Relaxed structures: V6O7F5

The O and F atoms of V6O7F5 were arranged in different patterns on the sites that they share. All patterns used one cell of 18 atoms with 12 of these sites, and the atoms and the lattice relaxed.

V6O7F5 (Amm2), Amm2 order with 62% unlike pairs, spin-polarized, relaxed in PBEsol:
{"group": "Amm2", "cell": {"a": 8.721, "b": 6.329, "c": 6.835}, "sites": [["F", "2b", 0.5, 0, 0.2029], ["F", "4c", 0.1674, 0, 0.7968], ["F", "4c", 0.1687, 0, 0.2008], ["O", "2b", 0.5, 0, 0.7997], ["O", "4d", 0, 0.201, 0.4981], ["O", "8f", 0.3316, 0.2029, 0.5015], ["V", "2a", 0, 0, 0.0017], ["V", "2b", 0.5, 0, 0.5262], ["V", "4c", 0.1683, 0, 0.4983], ["V", "4c", 0.343, 0, 0.9877]]}

V6O7F5 (Amm2), Amm2 order with 60% unlike pairs, spin-polarized, relaxed in PBEsol:
{"group": "Amm2", "cell": {"a": 8.721, "b": 6.33, "c": 6.835}, "sites": [["F", "2b", 0.5, 0, 0.7084], ["F", "4c", 0.1675, 0, 0.3023], ["F", "4c", 0.1687, 0, 0.7063], ["O", "2b", 0.5, 0, 0.3051], ["O", "4d", 0, 0.2009, 0.0036], ["O", "8f", 0.3316, 0.2029, 0.007], ["V", "2a", 0, 0, 0.5072], ["V", "2b", 0.5, 0, 0.0315], ["V", "4c", 0.1683, 0, 0.0037], ["V", "4c", 0.343, 0, 0.4932]]}

V6O7F5 (C2), spin-polarized, relaxed in PBEsol:
{"group": "C2", "cell": {"a": 6.452, "b": 6.573, "c": 8.921, "beta": 90.38}, "sites": [["F", "2a", 0, 0.8091, 0], ["F", "4c", 0.0057, 0.8051, 0.3328], ["F", "4c", 0.208, 0.5019, 0.1696], ["O", "2a", 0, 0.2037, 0], ["O", "4c", 0.002, 0.2037, 0.3338], ["O", "4c", 0.186, 0.5081, 0.8302], ["O", "4c", 0.2044, 0.5027, 0.4987], ["V", "2a", 0, 0.4885, 0], ["V", "2b", 0, 0.0242, 0.5], ["V", "4c", 0.0134, 0.4862, 0.6524], ["V", "4c", 0.0293, 0.0287, 0.1676]]}

V6O7F5 (Amm2), Amm2 order with 43% unlike pairs, spin-polarized, relaxed in PBEsol:
{"group": "Amm2", "cell": {"a": 8.914, "b": 6.442, "c": 6.581}, "sites": [["F", "2a", 0, 0, 0.7062], ["F", "4c", 0.3362, 0, 0.7068], ["F", "4e", 0.5, 0.1915, 0.0052], ["O", "2a", 0, 0, 0.3058], ["O", "4c", 0.3326, 0, 0.305], ["O", "8f", 0.1639, 0.2034, 0.0063], ["V", "2a", 0, 0, 0.0253], ["V", "2b", 0.5, 0, 0.4822], ["V", "4c", 0.1648, 0, 0.4851], ["V", "4c", 0.3094, 0, 0.0246]]}
